Computed properties of Ti2TaNbC4 (P4mm)

The starting structure is that of TaC (Fm-3m), with 1/2 of the Ta replaced by Ti and 1/4 of the Ta replaced by Nb in one ordered arrangement.

How was it computed?
Our DFT code relaxed the cell in r2SCAN, with our DFT code's soft PAW datasets, plane waves to 500 eV, Gaussian smearing of 0.1 eV. A copy was also relaxed with PBEsol (our DFT code).

Computing times, on virtual CPUs of a shared AMD EPYC server
Method | k-points | One run
r2SCAN (our DFT code) | 13×13×5 | 62 s on 1 CPU
PBEsol (our DFT code) | 13×13×5 | 30 s on 1 CPU
r2SCAN+SOC (our DFT code) | 13×13×5 | 1.9 min on 1 CPU
OFR2 (VASP) | 13×13×5 | not given
HSE06 (our DFT code) | 11×11×4 | 71 s on 4 CPUs
HISS (our DFT code) | 11×11×4 | 1.7 min on 4 CPUs
PBEsol+DMFT (w2dynamics) | 16×16×6 | not given
One run is the wall time to compute the 8-atom cell from scratch, at fixed geometry with those k-points, plus any analysis of its bands, orbitals and charges, which differs between methods. DMFT's k-points and times are for primitive cells, which can have fewer atoms, and one run covers its bands and all the iterations of its loop.

The formation energy's elemental references include diamond-cubic C. The resistivity is only the part that phonons cause in a perfect, ordered crystal, by the Boltzmann equation with harmonic phonons and no thermal expansion. In tests, half of 74 compounds measured 1.1 to 2 times r2SCAN's value, or 1.2 to 2.1 times PBEsol's, in part from their defects. A quarter measured more, carbides often several times as much, and a few about a third less than was computed. Spin-orbit coupling is left out, and can matter with Ta: in tests with Ta, W, Re, Ir and Pt, leaving it out put the resistivity 4 to 36% low. The mean over directions is the inverse of the mean conductivity, and is near a polycrystal's value.

Where are the atoms?
Tetragonal, P4mm (No. 99), with a = 3.119 Å, c = 8.807 Å
C 1a (0, 0, 0.247), 1b (1/2, 1/2, 0.497), 1a (0, 0, 0.754), 1b (1/2, 1/2, 0.002)
Ti 1a (0, 0, 0.007), 1b (1/2, 1/2, 0.244)
Nb 1a (0, 0, 0.490)
Ta 1b (1/2, 1/2, 0.759)

What does the calculation predict?
Property | Method and value
Formation energy (eV/atom) | r2SCAN gives −0.919, PBEsol gives −0.825
Volume per atom (Å³) | r2SCAN gives 10.71, PBEsol gives 10.49
Resistivity from phonons at 300 K (mean over directions), in μΩ cm | r2SCAN gives 20.6, PBEsol gives 18.0
Bulk modulus (GPa) | PBEsol gives 299

It has no band gap in r2SCAN, and the states at the Fermi level are mainly Ti d, C p and Nb d. It has none in HSE06 or HISS either. Dynamical mean-field theory (PBEsol+DMFT in w2dynamics; U = 3 eV and J = 0.48 eV on Nb d; U = 3.7 eV and J = 0.57 eV on Ti d) describes the paramagnet at 600 K. Such results depend on U and J. The paramagnet is a Fermi liquid. It has a mass enhancement of 1.1 and no large unscreened d moment.

What is known of its stability?
At 0 K, r2SCAN finds no imaginary vibration in a supercell of 256 atoms.